Relaxed structures from a DFT study of Si on Hf's site in HfO2 (Pca21)

They can include metastable forms and reference structures, such as a clean host or a free molecule. Learned potentials proposed many of the starting structures, and made any amorphous part.

A periodic cell (Hf31O64Si), relaxed in r2SCAN:
96
Lattice="10.4923 0 0 5.2462 -10.0601 0 5.2462 0 -10.1175" pbc="T T T"
Hf 15.897 -8.86 -10.074
Hf 18.57 -6.285 -10.066
Hf 13.286 -6.189 -10.082
Hf 10.685 -3.88 -10.096
Hf 13.27 -1.195 -10.111
Si 10.837 -8.724 -9.978
Hf 8.069 -1.256 -10.016
O 20.022 -9.761 -9.119
O 6.743 -0.1 -8.906
O 14.607 -9.908 -8.841
O 11.957 -5.194 -8.813
O 17.201 -5.215 -8.843
O 9.343 -4.859 -8.816
O 14.567 -4.823 -8.829
O 12 -0.135 -8.827
O 11.187 -7.893 -8.424
O 6.034 -2.797 -8.365
O 11.271 -2.81 -8.352
O 16.47 -7.848 -8.309
O 8.594 -7.176 -8.254
O 13.854 -7.2 -8.304
O 8.646 -2.206 -8.285
O 13.882 -2.111 -8.294
Hf 5.132 -1.098 -7.696
Hf 12.991 -8.88 -7.587
Hf 18.212 -8.835 -7.563
Hf 15.583 -6.185 -7.555
Hf 7.717 -3.876 -7.55
Hf 12.98 -3.811 -7.554
Hf 10.387 -1.172 -7.553
Hf 10.359 -6.207 -7.546
O 9.112 -9.862 -6.416
O 6.479 -0.179 -6.365
O 14.343 -9.873 -6.342
O 6.447 -5.2 -6.303
O 11.702 -5.182 -6.302
O 9.074 -4.861 -6.296
O 14.32 -4.841 -6.297
O 11.728 -0.177 -6.281
O 7.166 -7.876 -5.788
O 12.387 -7.856 -5.837
O 9.783 -7.218 -5.769
O 15.026 -7.217 -5.784
O 7.165 -2.855 -5.783
O 12.407 -2.827 -5.787
O 4.554 -2.152 -5.814
O 9.803 -2.179 -5.806
Hf 10.664 -8.908 -5.07
Hf 8.058 -1.177 -5.059
Hf 13.317 -1.159 -5.057
Hf 15.907 -8.89 -5.038
Hf 8.036 -6.212 -5.013
Hf 13.292 -6.208 -5.034
Hf 5.407 -3.817 -5.031
Hf 10.664 -3.833 -5.007
O 9.279 -9.878 -3.821
O 14.538 -9.873 -3.836
O 6.665 -5.209 -3.768
O 11.924 -5.221 -3.783
O 9.3 -4.885 -3.78
O 14.551 -4.871 -3.764
O 6.652 -0.204 -3.813
O 11.916 -0.209 -3.702
O 5.949 -7.851 -3.296
O 11.167 -7.878 -3.294
O 3.339 -2.228 -3.31
O 8.607 -2.238 -3.333
O 8.528 -7.22 -3.196
O 13.819 -7.224 -3.235
O 11.201 -2.865 -3.227
O 5.956 -2.845 -3.242
Hf 12.888 -8.897 -2.535
Hf 5.074 -6.243 -2.493
Hf 10.311 -6.221 -2.512
Hf 7.708 -3.853 -2.527
Hf 12.938 -3.875 -2.518
Hf 5.019 -1.183 -2.524
Hf 10.267 -1.132 -2.461
Hf 7.589 -8.87 -2.43
O 8.734 -0.108 -1.474
O 8.871 -9.99 -1.263
O 11.685 -5.222 -1.252
O 6.032 -9.882 -1.178
O 6.443 -5.255 -1.232
O 3.823 -4.967 -1.226
O 9.064 -4.859 -1.248
O 6.245 -0.141 -1.244
O 1.895 -2.803 -0.779
O 12.39 -7.883 -0.73
O 9.736 -7.247 -0.74
O 7.154 -2.86 -0.749
O 4.515 -2.257 -0.741
O 9.779 -2.223 -0.715
O 7.104 -7.902 -0.56
O 4.606 -7.468 -0.619
Hf 10.678 -3.864 -0.001

A periodic cell (Hf31O64Si, charge +2), relaxed in r2SCAN:
96
Lattice="10.4923 0 0 5.2462 -10.0601 0 5.2462 0 -10.1175" pbc="T T T"
Hf 15.941 -8.879 -10.076
Hf 13.277 -6.252 -10.102
Hf 18.559 -6.265 -10.055
Hf 10.696 -3.911 -10.092
Hf 13.258 -1.251 -10.057
Hf 8.14 -1.307 -9.965
Si 10.748 -8.649 -9.829
O 6.657 -0.032 -9.125
O 19.927 -9.685 -8.951
O 14.543 -4.849 -8.86
O 14.613 -9.917 -8.833
O 11.934 -5.227 -8.836
O 17.162 -5.192 -8.85
O 9.3 -4.812 -8.822
O 11.991 -0.163 -8.8
O 16.484 -7.852 -8.353
O 6.047 -2.764 -8.397
O 11.205 -7.875 -8.35
O 13.858 -7.224 -8.333
O 11.263 -2.833 -8.336
O 13.879 -2.141 -8.32
O 8.554 -7.13 -8.204
O 8.644 -2.176 -8.206
Hf 5.103 -1.11 -7.672
Hf 13.007 -8.903 -7.623
Hf 18.238 -8.842 -7.55
Hf 10.331 -6.173 -7.562
Hf 15.592 -6.188 -7.574
Hf 12.973 -3.855 -7.57
Hf 7.7 -3.878 -7.548
Hf 10.417 -1.176 -7.509
O 9.111 -9.875 -6.36
O 6.5 -0.189 -6.445
O 14.352 -9.869 -6.332
O 6.46 -5.199 -6.314
O 11.73 -5.21 -6.325
O 14.336 -4.852 -6.315
O 9.1 -4.833 -6.306
O 11.736 -0.173 -6.22
O 7.172 -7.879 -5.763
O 12.426 -7.895 -5.827
O 9.799 -7.202 -5.78
O 15.047 -7.224 -5.794
O 7.166 -2.86 -5.773
O 12.421 -2.834 -5.808
O 4.558 -2.153 -5.827
O 9.823 -2.162 -5.736
Hf 10.673 -8.903 -5.113
Hf 8.046 -6.194 -5.056
Hf 13.31 -6.22 -5.06
Hf 10.688 -3.871 -5.06
Hf 8.05 -1.172 -5.091
Hf 15.913 -8.869 -5.003
Hf 5.412 -3.822 -5.031
Hf 13.321 -1.175 -5.031
O 9.297 -9.856 -3.799
O 14.525 -9.897 -3.794
O 6.67 -5.226 -3.777
O 11.939 -5.243 -3.792
O 9.31 -4.854 -3.783
O 14.563 -4.885 -3.773
O 6.646 -0.199 -3.849
O 11.937 -0.23 -3.566
O 5.996 -7.857 -3.264
O 11.199 -7.872 -3.315
O 8.587 -7.189 -3.259
O 11.231 -2.905 -3.278
O 3.381 -2.247 -3.315
O 8.581 -2.214 -3.291
O 13.862 -7.238 -3.241
O 5.968 -2.862 -3.224
Hf 12.859 -8.851 -2.602
Hf 10.263 -1.304 -2.594
Hf 7.735 -8.799 -2.507
Hf 5.095 -6.232 -2.501
Hf 10.34 -6.19 -2.523
Hf 7.703 -3.893 -2.525
Hf 12.974 -3.897 -2.527
Hf 5.035 -1.199 -2.519
O 8.868 -10.035 -1.271
O 14.19 -9.946 -1.286
O 11.69 -5.191 -1.253
O 6.424 -0.182 -1.263
O 15.65 -9.704 -1.185
O 6.473 -5.289 -1.242
O 3.834 -4.946 -1.235
O 9.072 -4.897 -1.25
O 12.373 -7.856 -0.781
O 9.676 -7.335 -0.803
O 1.876 -2.74 -0.828
O 9.762 -2.189 -0.76
O 7.178 -2.893 -0.72
O 4.557 -2.252 -0.714
O 7 -8.062 -0.626
O 4.589 -7.332 -0.446
Hf 10.673 -3.854 -0.002

A periodic cell (Hf31O64Si, charge +4), relaxed in r2SCAN:
96
Lattice="10.4923 0 0 5.2462 -10.0601 0 5.2462 0 -10.1175" pbc="T T T"
Si 10.593 -9.567 -10.091
Hf 15.988 -9.029 -10.087
Hf 10.609 -3.881 -10.101
Hf 13.268 -1.233 -10.093
Hf 18.315 -6.16 -10.013
Hf 13.205 -5.99 -9.978
O 10.974 -7.904 -9.794
O 19.898 -9.956 -8.938
O 14.534 -9.881 -8.868
O 9.164 -4.786 -8.864
O 6.568 -0.176 -8.95
O 11.798 -5.185 -8.788
O 17.048 -5.17 -8.833
O 14.465 -4.8 -8.846
O 11.948 -0.155 -8.839
O 16.438 -7.825 -8.397
O 8.574 -7.201 -8.388
O 11.154 -7.856 -8.309
O 13.778 -7.18 -8.319
O 5.907 -2.843 -8.32
O 11.142 -2.829 -8.331
O 13.774 -2.151 -8.282
O 8.527 -2.113 -8.294
Hf 12.969 -8.909 -7.612
Hf 10.216 -6.086 -7.559
Hf 7.637 -3.791 -7.571
Hf 18.169 -8.826 -7.549
Hf 15.51 -6.2 -7.549
Hf 12.883 -3.8 -7.525
Hf 5.064 -1.202 -7.532
Hf 10.305 -1.175 -7.531
O 9.046 -9.861 -6.374
O 6.449 -0.157 -6.361
O 14.295 -9.836 -6.314
O 6.411 -5.186 -6.331
O 11.633 -5.174 -6.29
O 9.032 -4.804 -6.332
O 14.26 -4.841 -6.318
O 11.661 -0.138 -6.309
O 12.351 -7.834 -5.907
O 9.727 -7.201 -5.869
O 17.595 -7.85 -5.81
O 15.003 -7.185 -5.754
O 7.115 -2.81 -5.785
O 12.349 -2.808 -5.786
O 4.499 -2.161 -5.764
O 9.748 -2.141 -5.756
Hf 10.656 -8.849 -5.101
Hf 8.016 -6.185 -5.088
Hf 13.236 -6.201 -5.063
Hf 5.391 -3.832 -5.071
Hf 13.258 -1.156 -5.075
Hf 15.877 -8.863 -5.021
Hf 10.637 -3.809 -5.034
Hf 8.007 -1.144 -5.048
O 9.271 -9.87 -3.846
O 14.507 -9.866 -3.769
O 6.645 -5.215 -3.806
O 11.897 -5.202 -3.773
O 9.255 -4.818 -3.811
O 14.505 -4.798 -3.806
O 6.632 -0.162 -3.809
O 11.886 -0.204 -3.781
O 8.649 -7.237 -3.385
O 11.257 -7.84 -3.321
O 13.89 -7.224 -3.25
O 3.314 -2.176 -3.26
O 6.022 -7.873 -3.166
O 5.961 -2.884 -3.24
O 11.204 -2.862 -3.212
O 8.578 -2.152 -3.212
Hf 5.116 -6.123 -2.688
Hf 7.807 -8.922 -2.646
Hf 10.318 -6.149 -2.634
Hf 5.072 -1.196 -2.578
Hf 10.327 -1.154 -2.564
Hf 12.944 -8.868 -2.543
Hf 12.944 -3.856 -2.507
Hf 7.694 -3.84 -2.53
O 9.137 -9.972 -1.312
O 3.808 -5.172 -1.251
O 9.058 -4.866 -1.267
O 6.541 -0.263 -1.268
O 14.501 -9.716 -1.17
O 6.397 -5.319 -1.232
O 11.599 -5.236 -1.238
O 1.201 -0.04 -1.202
O 8.15 -7.744 -0.868
O 12.362 -7.862 -0.766
O 9.608 -7.382 -0.83
O 4.503 -2.274 -0.789
O 7.18 -2.952 -0.667
O 1.914 -2.887 -0.707
O 9.804 -2.086 -0.714
Hf 10.613 -3.819 -0.006
Hf 2.832 -1.21 -0.006

A periodic cell (Hf31O64Si, charge -2), relaxed in r2SCAN:
96
Lattice="10.4923 0 0 5.2462 -10.0601 0 5.2462 0 -10.1175" pbc="T T T"
Hf 15.885 -8.892 -10.111
Si 10.775 -8.413 -10.106
Hf 13.302 -6.181 -10.093
Hf 18.537 -6.2 -10.091
Hf 15.919 -3.865 -10.083
Hf 10.659 -3.848 -10.112
Hf 13.286 -1.158 -10.081
O 14.502 -9.872 -8.857
O 11.82 -0.217 -8.873
O 19.598 -9.96 -8.752
O 11.913 -5.203 -8.847
O 17.161 -5.244 -8.826
O 14.545 -4.886 -8.837
O 9.285 -4.831 -8.836
O 6.706 -0.295 -8.756
O 11.229 -7.815 -8.399
O 16.446 -7.901 -8.293
O 8.57 -7.194 -8.274
O 13.833 -7.23 -8.307
O 5.939 -2.887 -8.273
O 11.203 -2.862 -8.306
O 13.845 -2.271 -8.314
O 8.597 -2.209 -8.28
Hf 12.904 -8.926 -7.61
Hf 18.195 -8.932 -7.613
Hf 10.298 -6.192 -7.571
Hf 15.565 -6.231 -7.565
Hf 7.684 -3.852 -7.572
Hf 12.938 -3.867 -7.562
Hf 10.298 -1.18 -7.607
Hf 5.062 -1.13 -7.634
O 11.707 -0.202 -6.358
O 9.081 -9.851 -6.269
O 14.316 -9.876 -6.342
O 6.431 -5.221 -6.301
O 11.673 -5.22 -6.298
O 14.302 -4.862 -6.308
O 9.056 -4.845 -6.301
O 6.427 -0.169 -6.295
O 7.156 -7.888 -5.772
O 12.39 -7.884 -5.781
O 9.787 -7.206 -5.775
O 15.019 -7.208 -5.756
O 7.157 -2.854 -5.766
O 12.402 -2.865 -5.759
O 4.533 -2.174 -5.784
O 9.795 -2.171 -5.781
Hf 15.917 -8.905 -5.071
Hf 5.406 -3.841 -5.052
Hf 13.291 -1.177 -5.051
Hf 10.646 -8.896 -5.034
Hf 8.033 -6.227 -5.035
Hf 13.277 -6.219 -5.028
Hf 10.649 -3.841 -5.021
Hf 8.051 -1.176 -5.048
O 11.896 -0.151 -3.867
O 9.273 -9.892 -3.763
O 14.533 -9.86 -3.826
O 6.667 -5.21 -3.783
O 11.911 -5.217 -3.776
O 9.29 -4.87 -3.782
O 14.536 -4.847 -3.792
O 6.656 -0.203 -3.785
O 3.322 -2.193 -3.256
O 8.593 -2.219 -3.309
O 5.942 -7.879 -3.238
O 11.19 -7.889 -3.242
O 8.572 -7.23 -3.24
O 13.821 -7.198 -3.199
O 5.941 -2.855 -3.242
O 11.185 -2.86 -3.218
Hf 7.654 -8.947 -2.494
Hf 12.94 -8.918 -2.514
Hf 5.091 -6.187 -2.522
Hf 10.309 -6.216 -2.514
Hf 7.702 -3.841 -2.521
Hf 12.927 -3.849 -2.496
Hf 5.063 -1.172 -2.501
Hf 10.319 -1.137 -2.448
O 1.455 -0.462 -1.432
O 8.876 -0.046 -1.411
O 6.471 -5.192 -1.265
O 11.694 -5.248 -1.252
O 3.828 -4.819 -1.268
O 9.074 -4.835 -1.256
O 6.378 -0.157 -1.26
O 9.106 -9.817 -1.237
O 7.149 -7.855 -0.705
O 12.454 -7.903 -0.691
O 9.792 -7.183 -0.707
O 7.144 -2.843 -0.735
O 4.524 -2.168 -0.716
O 9.807 -2.207 -0.691
O 4.649 -7.014 -0.603
O 1.949 -2.951 -0.635
Hf 2.747 -1.153 0

A periodic cell (Hf31O64Si, charge -1, atomic moments summing to 0.6 μB), relaxed in r2SCAN:
96
Lattice="10.4923 0 0 5.2462 -10.0601 0 5.2462 0 -10.1175" pbc="T T T"
Hf 13.31 -6.172 -10.084
Hf 18.518 -6.219 -10.074
Hf 10.664 -3.85 -10.112
Hf 15.919 -3.859 -10.095
Hf 13.302 -1.144 -10.104
Si 10.846 -8.364 -9.989
O 14.516 -9.876 -8.859
O 11.852 -0.208 -8.873
O 19.671 -9.876 -8.824
O 11.908 -5.209 -8.834
O 17.153 -5.232 -8.828
O 14.534 -4.872 -8.841
O 9.28 -4.824 -8.835
O 6.687 -0.207 -8.81
O 11.181 -7.831 -8.399
O 16.442 -7.892 -8.305
O 8.558 -7.172 -8.254
O 13.815 -7.221 -8.298
O 5.942 -2.858 -8.295
O 11.199 -2.865 -8.31
O 8.577 -2.183 -8.282
O 13.832 -2.209 -8.307
Hf 5.065 -1.108 -7.652
Hf 12.947 -8.93 -7.591
Hf 18.2 -8.919 -7.619
Hf 15.564 -6.225 -7.558
Hf 7.676 -3.838 -7.573
Hf 12.941 -3.848 -7.562
Hf 10.31 -1.184 -7.605
Hf 10.285 -6.152 -7.545
O 11.71 -0.198 -6.359
O 9.087 -9.857 -6.305
O 14.325 -9.878 -6.343
O 6.429 -5.218 -6.302
O 11.672 -5.205 -6.294
O 14.298 -4.859 -6.308
O 9.052 -4.843 -6.303
O 6.441 -0.174 -6.318
O 7.158 -7.892 -5.772
O 12.387 -7.878 -5.802
O 9.784 -7.202 -5.766
O 15.022 -7.213 -5.756
O 7.156 -2.861 -5.763
O 12.402 -2.858 -5.766
O 4.538 -2.171 -5.795
O 9.795 -2.175 -5.783
Hf 15.921 -8.909 -5.069
Hf 5.4 -3.841 -5.053
Hf 8.053 -1.184 -5.05
Hf 13.3 -1.18 -5.064
Hf 10.655 -8.895 -5.043
Hf 8.028 -6.23 -5.029
Hf 13.275 -6.215 -5.032
Hf 10.656 -3.837 -5.007
O 11.904 -0.169 -3.86
O 9.274 -9.891 -3.779
O 14.534 -9.874 -3.83
O 6.656 -5.227 -3.774
O 11.915 -5.222 -3.772
O 9.287 -4.874 -3.78
O 14.54 -4.857 -3.784
O 6.658 -0.205 -3.797
O 11.189 -7.891 -3.251
O 3.326 -2.198 -3.261
O 8.589 -2.221 -3.299
O 5.945 -7.901 -3.226
O 8.555 -7.23 -3.216
O 13.828 -7.209 -3.209
O 5.945 -2.865 -3.241
O 11.196 -2.868 -3.212
Hf 7.658 -8.964 -2.511
Hf 12.946 -8.922 -2.522
Hf 5.089 -6.206 -2.526
Hf 10.308 -6.224 -2.515
Hf 12.938 -3.862 -2.494
Hf 7.699 -3.849 -2.518
Hf 5.064 -1.182 -2.512
Hf 10.323 -1.14 -2.466
O 14.185 -10.041 -1.389
O 1.387 -0.39 -1.389
O 3.832 -4.896 -1.255
O 9.072 -4.84 -1.252
O 6.399 -0.175 -1.268
O 9.098 -9.841 -1.248
O 11.685 -5.251 -1.246
O 6.463 -5.234 -1.247
O 12.426 -7.9 -0.703
O 9.756 -7.205 -0.708
O 1.949 -2.939 -0.657
O 7.151 -2.853 -0.73
O 4.517 -2.188 -0.729
O 9.797 -2.202 -0.703
O 7.097 -7.914 -0.631
O 4.62 -7.179 -0.586
Hf 10.647 -8.901 0
Hf 2.743 -1.152 -0.008

A periodic cell (Hf31O64Si, charge +1, atomic moments summing to 0.9 μB), relaxed in r2SCAN:
96
Lattice="10.4923 0 0 5.2462 -10.0601 0 5.2462 0 -10.1175" pbc="T T T"
Hf 15.91 -8.87 -10.085
Hf 13.296 -6.15 -10.072
Hf 10.674 -3.871 -10.103
Hf 8.051 -1.223 -10.068
Hf 18.468 -6.194 -10.019
Si 10.927 -8.918 -9.852
O 20.046 -9.818 -9.104
O 6.751 -0.046 -8.901
O 14.612 -9.889 -8.849
O 11.933 -5.193 -8.817
O 17.171 -5.18 -8.822
O 9.315 -4.846 -8.829
O 14.546 -4.819 -8.834
O 12.006 -0.118 -8.836
O 11.187 -7.913 -8.373
O 6.011 -2.789 -8.359
O 11.244 -2.812 -8.359
O 16.473 -7.821 -8.332
O 8.6 -7.181 -8.293
O 13.837 -7.186 -8.302
O 8.607 -2.164 -8.301
O 13.858 -2.114 -8.293
Hf 18.202 -8.823 -7.561
Hf 10.348 -6.209 -7.553
Hf 12.955 -3.807 -7.551
Hf 10.37 -1.169 -7.566
Hf 5.11 -1.131 -7.642
Hf 13.008 -8.851 -7.542
Hf 15.567 -6.18 -7.546
Hf 7.72 -3.835 -7.541
O 9.095 -9.859 -6.407
O 6.476 -0.175 -6.357
O 14.346 -9.873 -6.333
O 6.439 -5.193 -6.302
O 11.692 -5.189 -6.298
O 9.067 -4.858 -6.305
O 14.31 -4.832 -6.298
O 11.715 -0.172 -6.294
O 7.151 -7.867 -5.799
O 12.39 -7.859 -5.799
O 9.773 -7.218 -5.776
O 15.014 -7.215 -5.789
O 7.152 -2.846 -5.782
O 12.393 -2.828 -5.786
O 9.785 -2.188 -5.819
O 4.539 -2.148 -5.809
Hf 10.658 -8.901 -5.063
Hf 8.053 -1.174 -5.058
Hf 13.297 -1.161 -5.064
Hf 15.901 -8.889 -5.046
Hf 8.036 -6.207 -5.027
Hf 13.281 -6.194 -5.028
Hf 5.401 -3.815 -5.042
Hf 10.656 -3.836 -5.01
O 9.26 -9.87 -3.815
O 14.533 -9.874 -3.834
O 6.652 -5.214 -3.775
O 11.918 -5.223 -3.767
O 9.289 -4.883 -3.784
O 14.545 -4.856 -3.774
O 6.642 -0.208 -3.811
O 11.907 -0.211 -3.725
O 5.965 -7.866 -3.296
O 11.172 -7.881 -3.275
O 3.33 -2.216 -3.299
O 8.603 -2.233 -3.33
O 8.532 -7.223 -3.207
O 13.848 -7.225 -3.232
O 11.199 -2.87 -3.222
O 5.951 -2.85 -3.244
Hf 5.102 -6.215 -2.563
Hf 7.62 -8.897 -2.485
Hf 12.907 -8.904 -2.549
Hf 10.301 -6.224 -2.515
Hf 12.935 -3.868 -2.513
Hf 7.704 -3.845 -2.53
Hf 5.031 -1.181 -2.53
Hf 10.275 -1.142 -2.47
O 8.794 -0.066 -1.454
O 8.922 -9.937 -1.257
O 9.057 -4.852 -1.252
O 6.434 -5.271 -1.232
O 11.666 -5.227 -1.231
O 3.824 -5.04 -1.231
O 6.288 -0.15 -1.247
O 6.179 -10.032 -1.138
O 1.904 -2.835 -0.757
O 4.497 -2.251 -0.757
O 12.479 -7.868 -0.728
O 9.722 -7.251 -0.73
O 7.145 -2.863 -0.748
O 9.764 -2.223 -0.729
O 7.049 -7.897 -0.558
O 4.786 -7.655 -0.637
Hf 10.656 -3.842 -0.001
Hf 8.026 -1.189 -0.007

A periodic cell (Hf31O64Si, charge +3, atomic moments summing to 0.9 μB), relaxed in r2SCAN:
96
Lattice="10.4923 0 0 5.2462 -10.0601 0 5.2462 0 -10.1175" pbc="T T T"
Hf 15.954 -8.869 -10.053
Hf 13.303 -6.196 -10.087
Hf 10.703 -3.907 -10.099
Hf 13.253 -1.256 -10.053
Hf 18.523 -6.194 -10.029
Hf 8.146 -1.314 -9.966
Si 10.76 -8.772 -9.743
O 6.664 -0.025 -9.133
O 19.936 -9.713 -8.931
O 14.54 -4.848 -8.865
O 14.622 -9.911 -8.837
O 11.93 -5.226 -8.834
O 17.163 -5.174 -8.843
O 9.303 -4.816 -8.834
O 12.001 -0.15 -8.796
O 6.05 -2.759 -8.393
O 11.194 -7.905 -8.321
O 16.491 -7.837 -8.344
O 13.854 -7.218 -8.337
O 11.262 -2.825 -8.348
O 13.878 -2.149 -8.321
O 8.56 -7.127 -8.219
O 8.646 -2.17 -8.2
Hf 13.021 -8.89 -7.6
Hf 10.336 -6.183 -7.557
Hf 15.587 -6.186 -7.56
Hf 12.962 -3.852 -7.564
Hf 5.093 -1.138 -7.631
Hf 18.242 -8.833 -7.539
Hf 7.709 -3.864 -7.534
Hf 10.421 -1.174 -7.506
O 6.506 -0.188 -6.444
O 9.112 -9.871 -6.348
O 14.359 -9.862 -6.327
O 6.463 -5.194 -6.316
O 11.731 -5.211 -6.321
O 9.107 -4.831 -6.312
O 14.336 -4.844 -6.321
O 11.736 -0.167 -6.222
O 7.173 -7.876 -5.757
O 12.427 -7.893 -5.819
O 9.801 -7.201 -5.777
O 15.045 -7.214 -5.791
O 7.163 -2.852 -5.771
O 12.415 -2.83 -5.81
O 4.55 -2.151 -5.822
O 9.821 -2.16 -5.736
Hf 10.676 -8.899 -5.107
Hf 8.054 -6.191 -5.062
Hf 13.302 -6.213 -5.062
Hf 10.684 -3.869 -5.056
Hf 8.053 -1.162 -5.088
Hf 15.908 -8.865 -5.006
Hf 5.412 -3.815 -5.04
Hf 13.307 -1.173 -5.031
O 14.518 -9.885 -3.787
O 9.283 -9.843 -3.791
O 6.66 -5.219 -3.787
O 11.935 -5.241 -3.785
O 14.553 -4.862 -3.791
O 9.301 -4.847 -3.787
O 6.641 -0.196 -3.849
O 11.925 -0.231 -3.584
O 6.004 -7.853 -3.265
O 11.21 -7.868 -3.298
O 8.592 -7.18 -3.26
O 11.232 -2.904 -3.274
O 3.376 -2.235 -3.311
O 8.58 -2.209 -3.291
O 13.878 -7.229 -3.247
O 5.965 -2.856 -3.226
Hf 7.739 -8.813 -2.557
Hf 12.878 -8.847 -2.606
Hf 5.111 -6.196 -2.571
Hf 10.26 -1.302 -2.592
Hf 10.339 -6.184 -2.531
Hf 7.706 -3.883 -2.532
Hf 12.971 -3.89 -2.528
Hf 5.036 -1.195 -2.517
O 8.816 -10.015 -1.265
O 14.201 -9.949 -1.272
O 9.082 -4.88 -1.254
O 6.413 -0.157 -1.261
O 15.65 -9.732 -1.156
O 6.475 -5.308 -1.246
O 11.692 -5.193 -1.241
O 3.85 -4.975 -1.246
O 12.457 -7.842 -0.754
O 9.678 -7.333 -0.79
O 1.879 -2.749 -0.822
O 9.757 -2.191 -0.759
O 7.175 -2.896 -0.727
O 4.555 -2.245 -0.721
O 6.92 -8.037 -0.61
O 4.65 -7.428 -0.426
Hf 10.671 -3.837 -0.003

A periodic cell (Hf31O64Si, charge +4), relaxed in r2SCAN:
96
Lattice="10.4923 0 0 5.2462 -10.0601 0 5.2462 0 -10.1175" pbc="T T T"
Hf 15.989 -9.013 -10.064
Hf 10.62 -3.88 -10.083
Hf 8.098 -1.211 -10.096
Hf 13.268 -1.24 -10.091
Hf 18.476 -6.232 -10.029
Hf 13.252 -5.943 -9.961
O 11.575 -8.741 -9.078
O 19.929 -9.891 -9.047
O 14.596 -9.87 -8.823
O 17.134 -5.19 -8.83
O 9.2 -4.776 -8.807
O 14.51 -4.754 -8.814
O 11.972 -0.146 -8.819
O 11.801 -5.256 -8.734
O 6.732 -0.107 -8.748
O 16.48 -7.806 -8.374
O 5.972 -2.762 -8.362
O 8.716 -7.241 -8.325
O 13.789 -7.128 -8.301
O 11.18 -2.847 -8.308
O 8.553 -2.107 -8.292
O 13.795 -2.111 -8.251
Hf 7.634 -3.789 -7.561
Hf 13.122 -8.843 -7.471
Hf 18.17 -8.814 -7.529
Hf 15.553 -6.174 -7.541
Hf 12.912 -3.785 -7.487
Hf 5.052 -1.156 -7.549
Hf 10.346 -1.188 -7.517
Hf 10.197 -6.004 -7.445
O 9.069 -9.848 -6.383
O 14.34 -9.886 -6.269
O 6.406 -5.177 -6.292
O 9.029 -4.808 -6.3
O 14.281 -4.84 -6.274
O 6.457 -0.126 -6.317
O 11.691 -0.144 -6.283
O 11.649 -5.13 -6.243
O 12.304 -7.769 -5.934
O 7.108 -7.84 -5.802
O 14.963 -7.264 -5.828
O 9.728 -7.194 -5.836
O 7.12 -2.829 -5.765
O 12.368 -2.795 -5.765
O 4.523 -2.161 -5.779
O 9.756 -2.168 -5.764
Hf 10.643 -8.853 -5.077
Hf 13.286 -1.154 -5.056
Hf 15.896 -8.883 -4.999
Hf 7.993 -6.192 -5.015
Hf 13.273 -6.186 -5.023
Hf 5.386 -3.841 -5.001
Hf 10.652 -3.782 -4.971
Hf 8.012 -1.182 -5.016
O 9.266 -9.866 -3.825
O 14.52 -9.88 -3.763
O 9.27 -4.835 -3.787
O 6.625 -0.176 -3.788
O 6.648 -5.231 -3.736
O 11.916 -5.204 -3.749
O 14.538 -4.873 -3.74
O 11.904 -0.238 -3.733
O 8.653 -7.244 -3.35
O 11.233 -7.838 -3.322
O 13.871 -7.256 -3.273
O 3.35 -2.212 -3.283
O 6.046 -7.874 -3.244
O 5.973 -2.87 -3.209
O 11.211 -2.862 -3.194
O 8.584 -2.181 -3.227
Hf 7.777 -8.914 -2.614
Hf 12.903 -8.883 -2.554
Hf 10.343 -6.146 -2.601
Hf 5.095 -6.257 -2.497
Hf 7.695 -3.858 -2.499
Hf 12.973 -3.872 -2.491
Hf 5.059 -1.197 -2.548
Hf 10.314 -1.172 -2.508
O 9.05 -9.98 -1.293
O 14.254 -9.858 -1.254
O 6.242 -9.921 -1.151
O 6.441 -5.292 -1.183
O 11.662 -5.233 -1.226
O 3.813 -5.018 -1.203
O 9.104 -4.861 -1.25
O 6.451 -0.263 -1.241
O 8.118 -7.702 -0.855
O 12.318 -7.852 -0.765
O 9.585 -7.38 -0.801
O 1.896 -2.796 -0.752
O 4.721 -7.52 -0.652
O 4.508 -2.247 -0.737
O 9.766 -2.159 -0.727
O 7.172 -2.959 -0.643
Si 5.011 -9.104 -0.235
Hf 10.67 -3.822 -0.012
